Relaxed structures from a DFT study of interstitial N in C (Fd-3m); neutral

They can include metastable forms, forms that only their symmetry keeps from distorting, and reference structures, such as a clean host or a free molecule. Many lattices were held, and may come from another functional.

A supercell with the defect (64 C and 1 N atoms, net moment 1 μB), relaxed in r2SCAN:
65
Lattice="0 0 7.1222 0 -7.1222 0 7.1222 0 0" pbc="T T T"
C 1.056 -6.677 0.445
C 4.003 -6.677 0.445
N 6.911 -6.677 0.445
C 2.304 -4.847 0.435
C 0.443 -3.116 0.445
C 4.003 -3.116 0.445
C 5.703 -1.387 0.435
C 5.703 -4.844 0.456
C 2.304 -1.384 0.455
C 1.331 -4.019 1.318
C 4.869 -3.972 1.337
C 3.137 -2.259 1.337
C 6.678 -2.212 1.318
C 3.153 -5.769 1.353
C 6.451 -5.756 1.367
C 1.544 -0.492 1.382
C 4.853 -0.462 1.353
C 0.424 -4.933 2.189
C 4.009 -4.881 2.242
C 2.217 -3.126 2.225
C 5.789 -3.106 2.224
C 3.997 -1.351 2.241
C 0.465 -1.305 2.196
C 2.304 -6.687 2.275
C 5.703 -6.666 2.278
C 1.331 -5.805 3.103
C 3.105 -4.004 3.118
C 6.674 -4.014 3.108
C 1.329 -2.221 3.112
C 4.902 -2.227 3.118
C 3.137 -0.446 3.15
C 6.678 -0.427 3.102
C 4.869 -5.785 3.151
C 0.443 -6.677 4.007
C 4.003 -6.677 4.007
C 2.217 -4.897 3.996
C 5.789 -4.899 4.017
C 0.443 -3.116 4.007
C 4.004 -3.116 4.007
C 2.217 -1.334 4.017
C 5.789 -1.333 3.996
C 3.137 -5.785 4.863
C 6.678 -5.804 4.911
C 1.329 -4.011 4.901
C 4.902 -4.004 4.895
C 3.105 -2.227 4.895
C 6.674 -2.217 4.905
C 1.331 -0.427 4.91
C 4.869 -0.446 4.863
C 2.304 -6.667 5.738
C 5.703 -6.688 5.735
C 0.465 -4.926 5.817
C 3.997 -4.881 5.772
C 2.217 -3.106 5.788
C 5.789 -3.126 5.789
C 4.009 -1.351 5.771
C 0.424 -1.299 5.824
C 1.544 -5.74 6.631
C 6.451 -0.476 6.646
C 4.853 -5.769 6.66
C 3.137 -3.973 6.676
C 6.678 -4.02 6.695
C 4.869 -2.26 6.676
C 1.331 -2.212 6.695
C 3.153 -0.462 6.66

A supercell with the defect (216 C and 1 N atoms, net moment 1 μB), relaxed in r2SCAN:
217
Lattice="0 0 10.6834 0 -10.6834 0 10.6834 0 0" pbc="T T T"
C 1.061 -10.238 0.445
C 4.041 -10.239 0.445
C 7.532 -10.239 0.445
N 10.474 -10.239 0.444
C 2.325 -8.408 0.434
C 5.787 -8.448 0.445
C 0.445 -6.685 0.445
C 4.029 -6.655 0.443
C 7.544 -6.655 0.447
C 2.224 -4.897 0.445
C 5.787 -4.897 0.445
C 9.35 -4.897 0.445
C 0.445 -3.109 0.446
C 4.029 -3.139 0.447
C 7.544 -3.139 0.443
C 9.248 -1.388 0.434
C 5.787 -1.346 0.445
C 9.249 -8.406 0.456
C 2.325 -1.386 0.456
C 3.177 -9.334 1.35
C 6.662 -9.343 1.341
C 1.341 -7.584 1.314
C 4.908 -7.554 1.339
C 8.406 -7.53 1.338
C 3.116 -5.787 1.334
C 6.67 -5.775 1.336
C 10.238 -5.789 1.336
C 1.336 -4.005 1.336
C 4.903 -4.019 1.336
C 8.457 -4.007 1.334
C 3.167 -2.263 1.338
C 6.665 -2.24 1.34
C 10.235 -2.209 1.315
C 4.911 -0.451 1.341
C 10.004 -9.318 1.366
C 1.558 -0.492 1.382
C 8.396 -0.46 1.35
C 5.787 -10.239 2.235
C 0.426 -8.499 2.185
C 4.033 -8.448 2.235
C 7.54 -8.446 2.237
C 2.223 -6.686 2.222
C 5.787 -6.667 2.23
C 9.338 -6.674 2.223
C 0.445 -4.897 2.224
C 4.005 -4.9 2.228
C 7.569 -4.894 2.228
C 2.235 -3.121 2.224
C 5.786 -3.127 2.23
C 9.351 -3.108 2.222
C 0.469 -1.303 2.193
C 4.033 -1.348 2.237
C 7.541 -1.346 2.235
C 2.325 -10.249 2.276
C 9.249 -10.228 2.278
C 1.341 -9.37 3.1
C 4.908 -9.344 3.13
C 3.118 -7.569 3.115
C 6.668 -7.559 3.125
C 10.229 -7.582 3.102
C 1.333 -5.792 3.113
C 4.894 -5.785 3.119
C 8.458 -5.784 3.119
C 3.115 -4.01 3.119
C 6.68 -4.008 3.119
C 10.24 -4.002 3.113
C 1.341 -2.217 3.107
C 4.905 -2.235 3.125
C 8.456 -2.225 3.115
C 6.665 -0.449 3.13
C 10.235 -0.425 3.099
C 8.406 -9.346 3.153
C 3.167 -0.448 3.153
C 0.445 -10.239 3.999
C 4.029 -10.241 4.028
C 7.544 -10.237 4.029
C 2.223 -8.461 3.997
C 5.787 -8.453 4.016
C 9.338 -8.461 4.01
C 0.442 -6.686 3.998
C 4.004 -6.676 4.007
C 7.567 -6.674 4.01
C 2.224 -4.9 4.006
C 5.787 -4.897 4.008
C 9.349 -4.895 4.006
C 0.448 -3.111 4.001
C 4.006 -3.12 4.01
C 7.57 -3.118 4.008
C 2.235 -1.335 4.011
C 5.786 -1.341 4.016
C 9.351 -1.332 3.997
C 3.116 -9.349 4.897
C 6.67 -9.348 4.909
C 10.238 -9.348 4.894
C 1.333 -7.571 4.892
C 4.894 -7.565 4.898
C 8.458 -7.565 4.9
C 3.114 -5.787 4.897
C 6.677 -5.786 4.898
C 10.238 -5.79 4.894
C 1.335 -4.005 4.895
C 4.896 -4.008 4.898
C 8.459 -4.007 4.897
C 3.115 -2.229 4.9
C 6.68 -2.229 4.899
C 10.24 -2.223 4.892
C 1.336 -0.446 4.895
C 4.903 -0.446 4.909
C 8.457 -0.444 4.897
C 2.224 -10.239 5.787
C 5.787 -10.239 5.787
C 9.35 -10.239 5.787
C 0.445 -8.459 5.786
C 4.005 -8.456 5.784
C 7.569 -8.456 5.79
C 2.224 -6.678 5.784
C 5.787 -6.675 5.787
C 9.349 -6.678 5.789
C 0.445 -4.897 5.787
C 4.005 -4.897 5.787
C 7.569 -4.897 5.787
C 2.224 -3.116 5.79
C 5.787 -3.118 5.787
C 9.349 -3.116 5.784
C 0.445 -1.335 5.787
C 4.004 -1.338 5.79
C 7.569 -1.338 5.784
C 1.336 -9.348 6.679
C 4.903 -9.347 6.665
C 8.457 -9.349 6.677
C 3.115 -7.565 6.673
C 6.68 -7.565 6.675
C 10.24 -7.571 6.681
C 1.335 -5.788 6.678
C 4.896 -5.786 6.676
C 8.459 -5.787 6.677
C 3.114 -4.006 6.677
C 6.677 -4.008 6.676
C 10.238 -4.004 6.68
C 1.333 -2.222 6.682
C 4.894 -2.229 6.675
C 8.458 -2.229 6.674
C 3.116 -0.444 6.677
C 6.67 -0.446 6.665
C 10.238 -0.445 6.679
C 4.029 -10.237 7.545
C 7.544 -10.241 7.545
C 0.445 -10.238 7.575
C 2.235 -8.459 7.563
C 5.786 -8.453 7.557
C 9.351 -8.462 7.576
C 0.448 -6.683 7.573
C 4.006 -6.674 7.564
C 7.57 -6.676 7.566
C 2.224 -4.894 7.567
C 5.787 -4.897 7.565
C 9.349 -4.899 7.568
C 0.442 -3.108 7.576
C 4.004 -3.118 7.566
C 7.567 -3.12 7.564
C 2.223 -1.333 7.576
C 5.787 -1.341 7.557
C 9.338 -1.333 7.563
C 3.167 -9.346 8.421
C 6.665 -9.344 8.444
C 4.905 -7.559 8.449
C 6.668 -2.235 8.449
C 4.908 -0.449 8.444
C 8.405 -0.448 8.42
C 10.235 -9.368 8.475
C 1.341 -7.576 8.467
C 8.456 -7.569 8.459
C 3.115 -5.783 8.455
C 6.68 -5.785 8.455
C 10.24 -5.791 8.461
C 1.333 -4.001 8.461
C 4.894 -4.008 8.455
C 8.458 -4.01 8.455
C 3.118 -2.225 8.459
C 10.229 -2.212 8.472
C 1.341 -0.424 8.474
C 2.325 -10.228 9.298
C 5.787 -10.239 9.338
C 9.248 -10.249 9.295
C 4.033 -8.446 9.336
C 7.541 -8.448 9.338
C 2.235 -6.673 9.349
C 5.786 -6.667 9.343
C 0.445 -4.897 9.349
C 4.004 -4.894 9.345
C 7.569 -4.9 9.346
C 5.787 -3.127 9.343
C 4.033 -1.346 9.338
C 7.54 -1.348 9.336
C 0.469 -8.491 9.381
C 9.351 -6.686 9.351
C 2.223 -3.108 9.351
C 9.338 -3.12 9.35
C 0.426 -1.295 9.389
C 1.558 -9.301 10.192
C 4.911 -9.342 10.233
C 8.396 -9.333 10.224
C 6.665 -7.554 10.234
C 3.167 -7.531 10.236
C 1.336 -5.789 10.238
C 4.903 -5.775 10.238
C 8.457 -5.786 10.239
C 3.116 -4.007 10.24
C 6.67 -4.019 10.238
C 10.238 -4.004 10.238
C 8.405 -2.263 10.236
C 4.908 -2.24 10.235
C 3.177 -0.46 10.224
C 6.662 -0.451 10.233
C 10.004 -0.476 10.208
C 10.235 -7.585 10.259
C 1.341 -2.21 10.26

A supercell with the defect (64 C and 1 N atoms, net moment 1 μB), relaxed in HSE06 with r2SCAN's correction to the forces for the k-mesh:
65
Lattice="0 0 7.0868 0 -7.0868 0 7.0868 0 0" pbc="T T T"
C 1.056 -6.645 0.442
C 3.986 -6.646 0.442
N 6.878 -6.645 0.443
C 2.295 -4.824 0.434
C 0.444 -3.102 0.442
C 3.986 -3.102 0.442
C 5.678 -1.383 0.433
C 5.678 -4.822 0.451
C 2.296 -1.38 0.451
C 3.138 -5.741 1.346
C 1.326 -4 1.312
C 4.847 -3.952 1.332
C 3.123 -2.249 1.332
C 6.646 -2.201 1.313
C 4.832 -0.46 1.347
C 6.422 -5.726 1.362
C 1.537 -0.493 1.379
C 0.424 -4.911 2.177
C 3.993 -4.858 2.23
C 2.209 -3.112 2.213
C 5.764 -3.092 2.211
C 0.466 -1.301 2.184
C 3.98 -1.346 2.23
C 2.295 -6.654 2.263
C 5.678 -6.636 2.266
C 1.326 -5.776 3.088
C 4.847 -5.756 3.136
C 3.092 -3.985 3.103
C 6.643 -3.995 3.093
C 1.324 -2.21 3.097
C 4.879 -2.217 3.103
C 3.123 -0.445 3.135
C 6.646 -0.426 3.087
C 0.444 -6.646 3.985
C 3.986 -6.645 3.985
C 2.209 -4.875 3.975
C 5.764 -4.876 3.995
C 0.444 -3.102 3.985
C 3.987 -3.102 3.985
C 2.209 -1.33 3.995
C 5.764 -1.328 3.975
C 3.123 -5.756 4.839
C 4.847 -0.446 4.838
C 6.646 -5.775 4.887
C 1.324 -3.991 4.877
C 4.879 -3.985 4.871
C 3.092 -2.217 4.871
C 6.643 -2.207 4.881
C 1.326 -0.425 4.886
C 5.678 -6.655 5.705
C 2.296 -6.637 5.708
C 3.98 -4.858 5.741
C 3.993 -1.346 5.741
C 0.466 -4.904 5.787
C 2.209 -3.092 5.758
C 5.764 -3.112 5.759
C 0.424 -1.294 5.794
C 1.537 -5.708 6.595
C 4.832 -5.741 6.627
C 3.123 -3.953 6.642
C 4.847 -2.249 6.642
C 3.138 -0.46 6.628
C 6.422 -0.476 6.612
C 6.646 -4 6.662
C 1.326 -2.202 6.662

A supercell with the defect (64 C and 1 N atoms, net moment 1 μB), relaxed in PBEsol with r2SCAN's correction to the forces for the k-mesh:
65
Lattice="0 0 7.1099 0 -7.1099 0 7.1099 0 0" pbc="T T T"
C 1.061 -6.667 0.444
C 3.999 -6.667 0.443
N 6.9 -6.667 0.444
C 2.303 -4.84 0.436
C 0.445 -3.112 0.443
C 3.999 -3.112 0.443
C 5.696 -1.388 0.435
C 5.696 -4.837 0.452
C 2.303 -1.385 0.451
C 1.331 -4.013 1.316
C 4.862 -3.965 1.337
C 3.133 -2.256 1.336
C 6.668 -2.208 1.317
C 3.149 -5.76 1.351
C 6.443 -5.744 1.367
C 1.542 -0.495 1.384
C 4.847 -0.462 1.351
C 0.427 -4.927 2.183
C 4.006 -4.874 2.237
C 2.216 -3.122 2.22
C 5.783 -3.102 2.219
C 3.993 -1.351 2.237
C 0.467 -1.305 2.191
C 2.303 -6.675 2.271
C 5.696 -6.659 2.274
C 1.331 -5.795 3.098
C 4.862 -5.774 3.146
C 3.102 -3.997 3.114
C 6.664 -4.008 3.103
C 1.328 -2.217 3.107
C 4.895 -2.224 3.114
C 3.133 -0.447 3.145
C 6.668 -0.428 3.097
C 0.445 -6.667 3.999
C 3.999 -6.667 3.998
C 2.216 -4.891 3.989
C 5.783 -4.892 4.009
C 0.445 -3.112 3.998
C 4 -3.112 3.998
C 2.216 -1.334 4.008
C 5.783 -1.333 3.988
C 3.133 -5.774 4.855
C 6.668 -5.794 4.903
C 1.328 -4.004 4.893
C 4.895 -3.997 4.887
C 3.102 -2.224 4.887
C 6.664 -2.214 4.897
C 1.331 -0.427 4.902
C 4.862 -0.447 4.854
C 2.303 -6.66 5.726
C 5.696 -6.676 5.723
C 0.467 -4.92 5.806
C 3.993 -4.874 5.76
C 2.216 -3.103 5.777
C 5.783 -3.123 5.778
C 4.006 -1.351 5.76
C 0.427 -1.298 5.813
C 4.847 -5.76 6.649
C 1.542 -5.727 6.616
C 3.149 -0.462 6.649
C 6.443 -0.478 6.633
C 3.133 -3.966 6.664
C 6.668 -4.013 6.683
C 4.862 -2.257 6.663
C 1.331 -2.209 6.684
